NiPtS2 (P-3m1)

This crystal was built from PdPtTe2 (P-3m1; itself made from PdTe by substitution) by replacing Te by S, then replacing Pd by Ni.

How was it computed?
GPAW relaxed the cell in PBEsol, with GPAW's PBE PAW data sets, plane waves to 600 eV, Gaussian smearing of 0.1 eV. A copy was also relaxed with the machine-learned potential MACE-MPA-0.

Computing times, on virtual CPUs of a shared server
Method | k-points | One run
PBEsol (GPAW) | 11×11×6 | 3.6 min on 2 CPUs
MACE-MPA-0 | n/a | under 1 s on 1 CPU
One run is the wall time to compute the 4-atom cell from scratch, at fixed geometry with those k-points, plus any analysis of its bands, orbitals and charges, which differs between methods.

A machine-learned potential finds that this structure, once disturbed, distorts and gains at least 174 meV per atom. The density of states is a broadened average over interpolated bands, and can be 20% or more from the value at the Fermi level itself. The properties listed below are for a state with no moment on Ni. The formation energy's elemental references include the S8 molecule. The Fermi velocity is from interpolated bands, which at times puts it 10 to 20% too low.

Where are the atoms?
The crystal is trigonal (P-3m1). Its primitive cell in fractional coordinates:
a, b, c = 3.553, 3.553, 5.29 Å; α, β, γ = 90°, 90°, 120°
Ni 0 0 0.5
S 0.3333 0.6667 0.2691
S 0.6667 0.3333 0.7309
Pt 0 0 0

What is known of its stability?
At 0 K, MACE-MPA-0 finds it unstable against strain.

What does the calculation predict?
Method | Formation energy (eV/atom) | Volume per atom (Å³) | Density of states at E_F (states/eV per atom) | Mean Fermi velocity (10⁵ m/s)
PBEsol | −0.192 | 14.46 | 0.56 | 3.5
MACE-MPA-0 | −0.105 | 15.07 | n/a | n/a

It has no band gap in PBEsol.